Crystal record: LaHg3 (Pm-3m)

LaHg3 was derived from NaPb3 (Pm-3m) by replacing Pb by Hg, then replacing Na by La.

Method
We optimised the atoms and lattice with plane-wave PBEsol in VASP, keeping the symmetry. For comparison we relaxed it with the machine-learned potential PET-OMAD-S, r2SCAN (VASP) and PBEsol+D3(BJ) (GPAW).

Computing times, on virtual CPUs of a shared Intel Xeon server
Method | k-points | One run
PBEsol (VASP) | 9×9×9 | not given
PBEsol+D3(BJ) (GPAW) | 9×9×9 | 66 s on 2 CPUs
r2SCAN (VASP) | 9×9×9 | not given
PET-OMAD-S | n/a | under 1 s on 1 CPU
One run is the wall time to compute the 4-atom cell from scratch, at fixed geometry with those k-points, plus any analysis of its bands, orbitals and charges, which differs between methods.

The density of states is a broadened average over interpolated bands, and can be 20% or more from the value at the Fermi level itself.

Properties
Property | Method and value
Formation energy (eV/atom) | PBEsol gives −0.429, PET-OMAD-S gives −0.446, PBEsol+D3(BJ) gives −0.434
Volume per atom (Å³) | PBEsol gives 25.53, PET-OMAD-S gives 25.55, r2SCAN gives 26.81, PBEsol+D3(BJ) gives 24.42
Bulk modulus (GPa) | PBEsol gives 60, PET-OMAD-S gives 48
Density of states at E_F (states/eV per atom) | PBEsol gives 1.10, r2SCAN gives 1.05, PBEsol+D3(BJ) gives 1.07
Shear modulus (GPa) | PBEsol gives 17, PET-OMAD-S gives 14
Debye temperature from elasticity (K) | PBEsol gives 134, PET-OMAD-S gives 124
Highest phonon at Γ (cm⁻¹) | PBEsol gives 101, PET-OMAD-S gives 102, r2SCAN gives 94

It has no band gap in PBEsol, and the states at the Fermi level are mainly La d and Hg p.

Stability
At 0 K, PBEsol finds no imaginary vibration at the zone centre.

Structure
The crystal is cubic (Pm-3m). Its primitive cell in extended XYZ format, in Å:
4
Lattice="4.6744 0 0 0 4.6744 0 0 0 4.6744" pbc="T T T"
La 0 0 0
Hg 0 2.337 2.337
Hg 2.337 2.337 0
Hg 2.337 0 2.337